W2Mo2S7Se (P3m1)

The starting structure is that of WS2 (P6_3/mmc), with 1/2 of the W replaced by Mo and 1/8 of the S replaced by Se in one ordered arrangement.

How was it computed?
Structure relaxed by PBE+D3(BJ) in the program VASP. Also run on that structure: G0W0@PBE (VASP). Relaxed separately: the machine-learned potential SevenNet-l3i5+D3(BJ).

Computing times, on virtual CPUs of a shared server
Method | k-points | One run
PBE+D3(BJ) (VASP) | 10×10×1 | not given
r2SCAN (GPAW) | 10×10×1 | 13 min on 4 CPUs
HSE06@PBE (GPAW) | 6×6×1 | 3 min on 4 CPUs
G0W0@PBE (VASP) | 5×5×1 | not given
SevenNet-l3i5+D3(BJ) | n/a | under 1 s on 1 CPU
One run is the wall time to compute the 12-atom cell from scratch, at fixed geometry with those k-points, plus any analysis of its bands, orbitals and charges, which differs between methods.

The G0W0@PBE gap is rough, as its k-mesh is coarse. Spin-orbit coupling is left out of the properties listed below, though the crystal holds W. The formation energy's elemental references include the S8 molecule.

Where are the atoms?
Trigonal, P3m1 (No. 156), with a = 3.167 Å, c = 24.355 Å
S 1a (0, 0, 0.3124), 1a (0, 0, 0.4404), 1b (1/3, 2/3, 0.1932), 1a (0, 0, 0.8084), 1b (1/3, 2/3, 0.5600), 1a (0, 0, 0.9364), 1b (1/3, 2/3, 0.6889)
Se 1b (1/3, 2/3, 0.0578)
Mo 1b (1/3, 2/3, 0.3765), 1b (1/3, 2/3, 0.8724)
W 1a (0, 0, 0.1292), 1a (0, 0, 0.6245)

What does the calculation predict?
Band gap (eV): PBE+D3(BJ) gives 0.64, G0W0@PBE gives 1.06
Formation energy (eV/atom): PBE+D3(BJ) gives −0.924, SevenNet-l3i5+D3(BJ) gives −0.935
Volume per atom (Å³): PBE+D3(BJ) gives 17.62, SevenNet-l3i5+D3(BJ) gives 17.71
Bulk modulus (GPa): PBE+D3(BJ) gives 63, SevenNet-l3i5+D3(BJ) gives 59

In PBE+D3(BJ) the gap is indirect; the valence edge is mainly Mo d, W d and S p; the conduction edge is mainly Mo d.

What is known of its stability?
At 0 K, PBE+D3(BJ) finds no imaginary vibration at the zone centre.